Relaxed structures: Ti2CN

One point defect at a time was put into Ti2CN: C vacancy; N vacancy; Ti vacancy. The perfect cell has 28 atoms. Its lattice was held, and the atoms relaxed.

A neutral C vacancy in Ti2CN (R-3m), 28-atom cell, relaxed in r2SCAN:
{"group": "R-3", "cell": {"a": 7.997, "c": 14.856}, "sites": [["C", "18f", 0.0493, 0.8084, 0.6668], ["N", "3b", 0, 0, 0.5], ["N", "18f", 0.0463, 0.8081, 0.1664], ["Ti", "6c", 0, 0, 0.2516], ["Ti", "18f", 0.0454, 0.8074, 0.4148], ["Ti", "18f", 0.0463, 0.7978, 0.9127]]}

A neutral N vacancy in Ti2CN (R-3m), 28-atom cell, relaxed in r2SCAN:
{"group": "R-3", "cell": {"a": 7.997, "c": 14.856}, "sites": [["C", "3b", 0, 0, 0.5], ["C", "18f", 0.0472, 0.809, 0.1662], ["N", "18f", 0.0482, 0.8088, 0.6667], ["Ti", "6c", 0, 0, 0.2493], ["Ti", "18f", 0.0441, 0.8067, 0.4167], ["Ti", "18f", 0.0471, 0.7992, 0.9137]]}

A neutral Ti vacancy in Ti2CN (R-3m), 28-atom cell, relaxed in r2SCAN:
{"group": "R3", "cell": {"a": 7.997, "c": 14.856}, "sites": [["C", "3a", 0, 0, 0.4984], ["C", "9b", 0.0503, 0.8027, 0.1652], ["C", "9b", 0.141, 0.4296, 0.5004], ["N", "3a", 0, 0, 0.0029], ["N", "9b", 0.0436, 0.8062, 0.6657], ["N", "9b", 0.1329, 0.4159, 0.0037], ["Ti", "3a", 0, 0, 0.7506], ["Ti", "9b", 0.049, 0.8157, 0.4124], ["Ti", "9b", 0.0503, 0.8046, 0.9162], ["Ti", "9b", 0.1399, 0.4228, 0.2487], ["Ti", "9b", 0.148, 0.4336, 0.7538]]}
